Relaxed structures: La3ZnO6

One point defect at a time was put into La3ZnO6: La vacancy (site 1 of 2); Zn-on-La antisite (site 1 of 2). The perfect cell has 40 atoms. Its lattice was held, and the atoms relaxed.

La3ZnO6 (Cmc21), relaxed in r2SCAN:
{"group": "Cmc2_1", "cell": {"a": 9.449, "b": 11.805, "c": 5.683}, "sites": [["La", "4a", 0, 0.1069, 0.4999], ["La", "8b", 0.1941, 0.3904, 0.4595], ["O", "4a", 0, 0.2853, 0.2591], ["O", "4a", 0, 0.4604, 0.7818], ["O", "8b", 0.1553, 0.2384, 0.7477], ["O", "8b", 0.1585, 0.0114, 0.2266], ["Zn", "4a", 0, 0.3093, 0.927]]}

La3ZnO6 (Cmc21), relaxed in PBEsol:
{"group": "Cmc2_1", "cell": {"a": 9.372, "b": 11.717, "c": 5.628}, "sites": [["La", "4a", 0, 0.1072, 0.5008], ["La", "8b", 0.1936, 0.3905, 0.4597], ["O", "4a", 0, 0.2846, 0.2617], ["O", "4a", 0, 0.4624, 0.7805], ["O", "8b", 0.1563, 0.2379, 0.7454], ["O", "8b", 0.1583, 0.011, 0.2275], ["Zn", "4a", 0, 0.3098, 0.9268]]}

A neutral La vacancy (site 1 of 2) in La3ZnO6 (Cmc21), 40-atom cell, relaxed in r2SCAN:
39
Lattice="-9.4494 0 0 4.7247 -5.9023 5.6827 -4.7247 5.9023 5.6827" pbc="T T T"
O -4.725 -0.561 1.414
O -7.995 -0.123 1.57
O -1.455 -0.123 1.57
La -6.689 -1.412 2.948
La -2.761 -1.412 2.948
La -9.449 1.263 2.86
Zn -4.725 2.522 3.052
O -1.484 -2.857 4.248
O 1.484 -2.857 4.248
O -6.129 2.916 4.193
O -3.32 2.916 4.193
O -9.449 3.343 4.187
O -4.725 0.05 4.314
O -7.941 0.119 4.359
O -1.508 0.119 4.359
O -4.725 -1.395 4.521
La 0 -1.246 5.696
La -4.725 4.596 5.673
La -1.87 -4.615 5.891
La 1.87 -4.615 5.891
La -6.58 1.225 5.971
La -2.869 1.225 5.971
Zn -9.449 3.683 6.067
Zn -4.725 -2.076 6.355
O -11.121 3.084 6.724
O -7.778 3.084 6.724
O 0 -3.443 6.918
O -6.172 -3.085 7.079
O -3.278 -3.085 7.079
O -7.813 -0.352 7.139
O -1.637 -0.352 7.139
O -4.725 2.535 7.086
O -4.725 -0.364 7.225
La -6.575 -1.279 8.823
La -2.874 -1.279 8.823
Zn -4.725 2.174 8.957
O -4.725 0.457 9.904
O -7.854 -0.024 10.207
O -1.596 -0.024 10.207

A neutral La vacancy (site 1 of 2) in La3ZnO6 (Cmc21), 40-atom cell, relaxed in PBEsol:
39
Lattice="-9.3715 0 0 4.6858 -5.8583 5.6281 -4.6858 5.8583 5.6281" pbc="T T T"
O -4.686 -0.504 1.372
O -7.93 -0.122 1.545
O -1.442 -0.122 1.545
La -9.372 1.258 2.824
La -6.625 -1.401 2.912
La -2.746 -1.401 2.912
Zn -4.686 2.524 3.024
O -9.372 3.333 4.116
O -1.479 -2.822 4.219
O 1.479 -2.822 4.219
O -6.095 2.907 4.173
O -3.277 2.907 4.173
O -4.686 0.026 4.264
O -7.875 0.117 4.307
O -1.497 0.117 4.307
O -4.686 -1.405 4.471
La 0 -1.239 5.626
La -4.686 4.558 5.614
La -1.842 -4.584 5.837
La 1.842 -4.584 5.837
La -6.519 1.216 5.917
La -2.853 1.216 5.917
Zn -9.372 3.651 6.007
Zn -4.686 -2.068 6.308
O -11.024 3.018 6.71
O -7.719 3.018 6.71
O 0 -3.392 6.838
O -6.135 -3.074 7.03
O -3.236 -3.074 7.03
O -4.686 2.526 7.002
O -7.747 -0.353 7.059
O -1.625 -0.353 7.059
O -4.686 -0.337 7.156
La -6.52 -1.271 8.734
La -2.852 -1.271 8.734
Zn -4.686 2.16 8.87
O -4.686 0.439 9.81
O -7.79 -0.024 10.103
O -1.581 -0.024 10.103

A neutral Zn-on-La antisite (site 1 of 2) in La3ZnO6 (Cmc21), 40-atom cell, relaxed in r2SCAN:
40
Lattice="-9.4494 0 0 4.7247 -5.9023 5.6827 -4.7247 5.9023 5.6827" pbc="T T T"
O -4.725 -0.682 1.299
O -7.919 -0.172 1.446
O -1.531 -0.172 1.446
La -9.449 1.238 2.805
La -6.546 -1.317 3.057
La -2.903 -1.317 3.057
Zn -4.725 2.277 3.268
O -4.725 0.495 4.111
O -4.725 -2.537 4.236
O -1.44 -2.753 4.272
O 1.44 -2.753 4.272
O -7.93 0.176 4.346
O -1.519 0.176 4.346
O -6.199 3.168 4.3
O -3.25 3.168 4.3
O -9.449 3.313 4.3
La -4.725 4.73 5.554
La 0 -1.221 5.701
La -1.872 -4.538 5.848
La 1.872 -4.538 5.848
La -6.55 1.273 5.929
La -2.9 1.273 5.929
Zn -4.725 -2.223 6.114
Zn -9.449 3.411 6.2
O -4.725 -0.439 6.936
O 0 -3.446 7.035
O -4.725 2.585 7.023
O -6.173 -3.09 7.15
O -3.277 -3.09 7.15
O -7.793 -0.339 7.113
O -1.657 -0.339 7.113
O -10.766 2.511 7.371
O -8.133 2.511 7.371
La -6.544 -1.25 8.776
La -2.905 -1.25 8.776
Zn -9.449 1.55 8.81
Zn -4.725 2.286 8.913
O -4.725 0.512 9.811
O -8.072 0.407 9.861
O -1.377 0.407 9.861

A neutral Zn-on-La antisite (site 1 of 2) in La3ZnO6 (Cmc21), 40-atom cell, relaxed in PBEsol:
40
Lattice="-9.3715 0 0 4.6858 -5.8583 5.6281 -4.6858 5.8583 5.6281" pbc="T T T"
O -4.686 -0.643 1.289
O -7.859 -0.163 1.434
O -1.513 -0.163 1.434
La -9.372 1.233 2.772
La -6.489 -1.307 3.024
La -2.883 -1.307 3.024
Zn -4.686 2.253 3.237
O -4.686 0.47 4.08
O -1.439 -2.729 4.243
O 1.439 -2.729 4.243
O -4.686 -2.513 4.184
O -9.372 3.286 4.234
O -7.867 0.163 4.303
O -1.505 0.163 4.303
O -6.159 3.144 4.27
O -3.213 3.144 4.27
La -4.686 4.687 5.499
La 0 -1.217 5.642
La -1.851 -4.512 5.791
La 1.851 -4.512 5.791
La -6.491 1.264 5.871
La -2.881 1.264 5.871
Zn -4.686 -2.199 6.059
Zn -9.372 3.401 6.133
O -4.686 -0.412 6.881
O -4.686 2.576 6.939
O 0 -3.412 6.953
O -7.737 -0.32 7.049
O -1.634 -0.32 7.049
O -6.136 -3.072 7.09
O -3.236 -3.072 7.09
O -10.689 2.493 7.301
O -8.054 2.493 7.301
La -6.484 -1.243 8.69
La -2.888 -1.243 8.69
Zn -9.372 1.536 8.719
Zn -4.686 2.262 8.826
O -4.686 0.485 9.721
O -7.998 0.386 9.767
O -1.374 0.386 9.767
